Relaxed structures: Bi2SSe2

Films of Bi2SSe2 with (001) faces were cut to different thicknesses. Each has the bulk's composition, and bare surfaces. Indices refer to the conventional cell of the ordered crystal (Pnma). The in-plane lattice was held at the bulk's, and all atoms relaxed.

Bi2SSe2 (Pnma), relaxed in HSE06:
{"group": "Pnma", "cell": {"a": 12.053, "b": 4.076, "c": 11.438}, "sites": [["Bi", "4c", 0.0234, 0.25, 0.1651], ["Bi", "4c", 0.1534, 0.75, 0.4618], ["S", "4c", 0.1182, 0.75, 0.0525], ["Se", "4c", 0.0504, 0.25, 0.634], ["Se", "4c", 0.2167, 0.25, 0.3021]]}

Bi2SSe2 (Pnma), relaxed in PBEsol:
{"group": "Pnma", "cell": {"a": 11.456, "b": 4.067, "c": 11.223}, "sites": [["Bi", "4c", 0.0073, 0.25, 0.1661], ["Bi", "4c", 0.1662, 0.75, 0.4651], ["S", "4c", 0.1202, 0.75, 0.0547], ["Se", "4c", 0.0528, 0.25, 0.6343], ["Se", "4c", 0.2251, 0.25, 0.2982]]}

Bi2SSe2 (Pnma), relaxed in r2SCAN:
{"group": "Pnma", "cell": {"a": 11.948, "b": 4.098, "c": 11.456}, "sites": [["Bi", "4c", 0.0192, 0.25, 0.1649], ["Bi", "4c", 0.1558, 0.75, 0.4615], ["S", "4c", 0.1179, 0.75, 0.0532], ["Se", "4c", 0.0518, 0.25, 0.634], ["Se", "4c", 0.2182, 0.25, 0.3009]]}

Bi2SSe2 (Pnma), relaxed in r2SCAN+rVV10:
{"group": "Pnma", "cell": {"a": 11.656, "b": 4.083, "c": 11.358}, "sites": [["Bi", "4c", 0.0132, 0.25, 0.1656], ["Bi", "4c", 0.1612, 0.75, 0.4625], ["S", "4c", 0.1186, 0.75, 0.0545], ["Se", "4c", 0.0527, 0.25, 0.6338], ["Se", "4c", 0.2217, 0.25, 0.2992]]}

The (001) surface of Bi2SSe2 (Pnma), 5.8 Å film, relaxed in HSE06:
10
Lattice="12.0337 0 0 0 4.0762 0 0 0 17.6469" pbc="T T F"
Se 9.335 3.057 6.736
Se 0.533 1.019 7.241
Bi 6.697 3.057 7.266
S 4.829 1.019 7.918
Bi 10.321 1.019 8.673
Bi 1.712 3.057 8.973
S 7.205 3.057 9.729
Bi 5.337 1.019 10.381
Se 11.501 3.057 10.406
Se 2.698 1.019 10.91

The (001) surface of Bi2SSe2 (Pnma), 5.8 Å film, relaxed in PBEsol:
10
Lattice="11.4564 0 0 0 4.0668 0 0 0 17.6469" pbc="T T F"
Se 8.92 3.05 6.611
Bi 6.303 3.05 7.218
Se 0.605 1.017 7.26
S 4.464 1.017 7.998
Bi 9.749 1.017 8.632
Bi 1.708 3.05 9.015
S 6.992 3.05 9.649
Bi 5.153 1.017 10.429
Se 10.851 3.05 10.387
Se 2.537 1.017 11.036

The (001) surface of Bi2SSe2 (Pnma), 5.8 Å film, relaxed in r2SCAN:
10
Lattice="11.9463 0 0 0 4.0989 0 0 0 17.6469" pbc="T T F"
Se 9.269 3.074 6.682
Se 0.571 1.025 7.247
Bi 6.628 3.074 7.243
S 4.755 1.025 7.939
Bi 10.231 1.025 8.644
Bi 1.715 3.074 9.003
S 7.192 3.074 9.708
Bi 5.318 1.025 10.404
Se 11.375 3.074 10.4
Se 2.677 1.025 10.965

The (001) surface of Bi2SSe2 (Pnma), 5.8 Å film, relaxed in r2SCAN+rVV10:
10
Lattice="11.6556 0 0 0 4.0827 0 0 0 17.6469" pbc="T T F"
Se 9.053 3.062 6.613
Bi 6.432 3.062 7.215
Se 0.609 1.021 7.262
S 4.581 1.021 7.985
Bi 9.947 1.021 8.614
Bi 1.709 3.062 9.032
S 7.075 3.062 9.661
Bi 5.224 1.021 10.432
Se 11.046 3.062 10.384
Se 2.603 1.021 11.034

The (001) surface of Bi2SSe2 (Pnma), 11.5 Å film, relaxed in HSE06:
20
Lattice="12.0337 0 0 0 4.0762 0 0 0 23.4104" pbc="T T F"
Se 9.278 3.057 6.385
Se 0.555 1.019 7.202
Bi 6.212 3.057 7.419
S 4.682 1.019 8.066
Bi 10.059 1.019 8.084
Bi 1.684 3.057 8.962
S 7.485 3.057 9.621
Se 11.379 3.057 10.314
Se 2.562 1.019 10.929
Bi 6.274 1.019 11.141
Bi 0.257 1.019 12.27
Se 8.578 1.019 12.482
Se 5.362 3.057 13.096
S 1.468 3.057 13.789
Bi 7.7 3.057 14.448
Bi 4.042 1.019 15.326
S 10.699 1.019 15.345
Bi 0.195 3.057 15.991
Se 6.572 1.019 16.209
Se 3.261 3.057 17.025

The (001) surface of Bi2SSe2 (Pnma), 11.5 Å film, relaxed in PBEsol:
20
Lattice="11.4564 0 0 0 4.0668 0 0 0 23.4104" pbc="T T F"
Se 8.794 3.05 6.473
Se 0.6 1.017 7.294
Bi 5.909 3.05 7.414
S 4.375 1.017 8.193
Bi 9.542 1.017 8.255
Bi 1.755 3.05 9.042
S 7.159 3.05 9.641
Se 10.792 3.05 10.343
Se 2.517 1.017 11.035
Bi 5.84 1.017 11.063
Bi 0.112 1.017 12.347
Se 8.245 1.017 12.376
Se 5.064 3.05 13.068
S 1.43 3.05 13.77
Bi 7.483 3.05 14.368
Bi 3.814 1.017 15.156
S 10.103 1.017 15.218
Bi 0.18 3.05 15.997
Se 6.328 1.017 16.117
Se 3.066 3.05 16.937

The (001) surface of Bi2SSe2 (Pnma), 11.5 Å film, relaxed in r2SCAN:
20
Lattice="11.9463 0 0 0 4.0989 0 0 0 23.4104" pbc="T T F"
Se 9.205 3.074 6.374
Se 0.576 1.025 7.207
Bi 6.161 3.074 7.388
S 4.62 1.025 8.048
Bi 9.981 1.025 8.092
Bi 1.712 3.074 8.975
S 7.428 3.074 9.609
Se 11.287 3.074 10.318
Se 2.562 1.025 10.956
Bi 6.199 1.025 11.122
Bi 0.226 1.025 12.289
Se 8.536 1.025 12.454
Se 5.314 3.074 13.093
S 1.455 3.074 13.801
Bi 7.685 3.074 14.435
Bi 4.008 1.025 15.318
S 10.594 1.025 15.362
Bi 0.188 3.074 16.022
Se 6.549 1.025 16.203
Se 3.231 3.074 17.036

The (001) surface of Bi2SSe2 (Pnma), 11.5 Å film, relaxed in r2SCAN+rVV10:
20
Lattice="11.6556 0 0 0 4.0827 0 0 0 23.4104" pbc="T T F"
Se 8.987 3.062 6.405
Se 0.606 1.021 7.263
Bi 5.995 3.062 7.367
S 4.457 1.021 8.071
Bi 9.726 1.021 8.156
Bi 1.739 3.062 9.027
S 7.245 3.062 9.593
Se 10.997 3.062 10.34
Se 2.534 1.021 11.024
Bi 5.992 1.021 11.086
Bi 0.164 1.021 12.325
Se 8.362 1.021 12.387
Se 5.169 3.062 13.071
S 1.418 3.062 13.817
Bi 7.567 3.062 14.383
Bi 3.898 1.021 15.254
S 10.285 1.021 15.339
Bi 0.168 3.062 16.043
Se 6.434 1.021 16.148
Se 3.159 3.062 17.006

The (001) surface of Bi2SSe2 (Pnma), 17.3 Å film, relaxed in HSE06:
30
Lattice="12.0337 0 0 0 4.0762 0 0 0 29.1739" pbc="T T F"
Se 9.374 3.057 6.699
Se 0.62 1.019 7.389
Bi 6.368 3.057 7.369
S 4.826 1.019 8.048
Bi 10.207 1.019 8.434
Bi 1.754 3.057 9.159
S 7.387 3.057 9.703
Se 11.499 3.057 10.555
Bi 5.985 1.019 10.966
Se 2.765 1.019 11.058
Se 8.503 1.019 12.234
Bi 0.546 1.019 12.682
Se 5.425 3.057 13.107
S 1.547 3.057 14.15
Bi 7.993 3.057 14.094
S 10.487 1.019 15.024
Bi 4.041 1.019 15.08
Se 6.608 1.019 16.067
Bi 11.487 3.057 16.491
Se 3.531 3.057 16.94
Se 9.269 3.057 18.116
Bi 6.048 3.057 18.208
Se 0.535 1.019 18.619
S 4.647 1.019 19.47
Bi 10.279 1.019 20.015
Bi 1.827 3.057 20.739
S 7.207 3.057 21.126
Bi 5.666 1.019 21.805
Se 11.414 3.057 21.785
Se 2.66 1.019 22.475

The (001) surface of Bi2SSe2 (Pnma), 17.3 Å film, relaxed in PBEsol:
30
Lattice="11.4564 0 0 0 4.0668 0 0 0 29.1739" pbc="T T F"
Se 8.884 3.05 6.692
Se 0.646 1.017 7.435
Bi 6.03 3.05 7.444
S 4.468 1.017 8.236
Bi 9.646 1.017 8.516
Bi 1.803 3.05 9.18
S 7.123 3.05 9.752
Se 10.875 3.05 10.525
Bi 5.653 1.017 10.995
Se 2.619 1.017 11.147
Se 8.257 1.017 12.262
Bi 0.254 1.017 12.675
Se 5.138 3.05 13.126
S 1.419 3.05 14.072
Bi 7.724 3.05 14.152
Bi 3.732 1.017 15.021
S 10.038 1.017 15.102
Se 6.318 1.017 16.048
Bi 11.202 3.05 16.499
Se 3.199 3.05 16.911
Se 8.837 3.05 18.027
Bi 5.804 3.05 18.179
Se 0.581 1.017 18.649
S 4.333 1.017 19.422
Bi 9.653 1.017 19.994
Bi 1.81 3.05 20.658
S 6.989 3.05 20.938
Bi 5.426 1.017 21.73
Se 10.81 3.05 21.739
Se 2.572 1.017 22.482

The (001) surface of Bi2SSe2 (Pnma), 17.3 Å film, relaxed in r2SCAN:
30
Lattice="11.9463 0 0 0 4.0989 0 0 0 29.1739" pbc="T T F"
Se 9.283 3.074 6.656
Bi 6.298 3.074 7.337
Se 0.621 1.025 7.371
S 4.746 1.025 8.048
Bi 10.106 1.025 8.417
Bi 1.763 3.074 9.146
S 7.328 3.074 9.678
Se 11.383 3.074 10.53
Bi 5.907 1.025 10.941
Se 2.73 1.025 11.065
Se 8.468 1.025 12.218
Bi 0.46 1.025 12.681
Se 5.363 3.074 13.096
S 1.508 3.074 14.128
Bi 7.946 3.074 14.081
S 10.438 1.025 15.046
Bi 4 1.025 15.093
Se 6.583 1.025 16.078
Bi 11.486 3.074 16.492
Se 3.478 3.074 16.956
Se 9.216 3.074 18.109
Bi 6.039 3.074 18.233
Se 0.564 1.025 18.643
S 4.618 1.025 19.496
Bi 10.183 1.025 20.028
Bi 1.84 3.074 20.757
S 7.2 3.074 21.126
Bi 5.648 1.025 21.837
Se 11.325 3.074 21.803
Se 2.664 1.025 22.518

The (001) surface of Bi2SSe2 (Pnma), 17.3 Å film, relaxed in r2SCAN+rVV10:
30
Lattice="11.6556 0 0 0 4.0827 0 0 0 29.1739" pbc="T T F"
Se 9.035 3.062 6.646
Se 0.624 1.021 7.389
Bi 6.105 3.062 7.362
S 4.554 1.021 8.115
Bi 9.818 1.021 8.438
Bi 1.764 3.062 9.154
S 7.167 3.062 9.686
Se 11.067 3.062 10.513
Bi 5.74 1.021 10.963
Se 2.653 1.021 11.104
Se 8.329 1.021 12.224
Bi 0.343 1.021 12.672
Se 5.223 3.062 13.108
S 1.452 3.062 14.084
Bi 7.807 3.062 14.096
Bi 3.848 1.021 15.078
S 10.204 1.021 15.09
Se 6.433 1.021 16.066
Bi 11.313 3.062 16.502
Se 3.327 3.062 16.949
Se 9.003 3.062 18.07
Bi 5.915 3.062 18.211
Se 0.588 1.021 18.661
S 4.488 1.021 19.487
Bi 9.891 1.021 20.02
Bi 1.838 3.062 20.736
S 7.101 3.062 21.059
Bi 5.551 1.021 21.811
Se 11.031 3.062 21.785
Se 2.621 1.021 22.528
